Orthorhombic TaNbN2 from first principles

The starting structure is that of NbN (Fm-3m), with 1/2 of the Nb replaced by Ta in one ordered arrangement.

Method
Structure relaxed by PBE in the program VASP. Relaxed separately: the machine-learned potential PET-MAD-S 1.6.

Computing times, on virtual CPUs of a shared server
Method | k-points | One run
PBE (VASP) | 12×9×6 | 2 min on 2 CPUs
r2SCAN+rVV10 (VASP) | 12×9×6 | 4 min on 12 CPUs
PET-MAD-S 1.6 | n/a | under 1 s on 1 CPU
One run is the wall time to compute the 8-atom cell from scratch, at fixed geometry with those k-points, plus any analysis of its bands, orbitals and charges, which differs between methods.

A machine-learned potential finds that this structure, once disturbed, distorts and gains at least 67 meV per atom. The density of states is a broadened average over interpolated bands, and can be 20% or more from the value at the Fermi level itself. The k-mesh alone can make changes of about 3% in the density of states, so its trend here is hardly resolved.

Properties
Property | Method and value
Formation energy (eV/atom) | PBE gives −0.949, PET-MAD-S 1.6 gives −1.115
Volume per atom (Å³) | PBE gives 10.80, PET-MAD-S 1.6 gives 10.70
Density of states at E_F (states/eV per atom) | PBE gives 0.43

It has no band gap in PBE, and the states at the Fermi level are mainly Nb d and Ta d.

Stability
At 0 K, PET-MAD-S 1.6 finds it unstable against strain.

Structure
The crystal is orthorhombic, Pmmn (No. 59, origin choice 1), with a = 3.097 Å, b = 4.365 Å, c = 6.395 Å. Its sites are N 2a (0, 0, 0.599), 2a (0, 0, 0.107); Nb 2b (0, 1/2, 0.149); Ta 2b (1/2, 0, 0.350).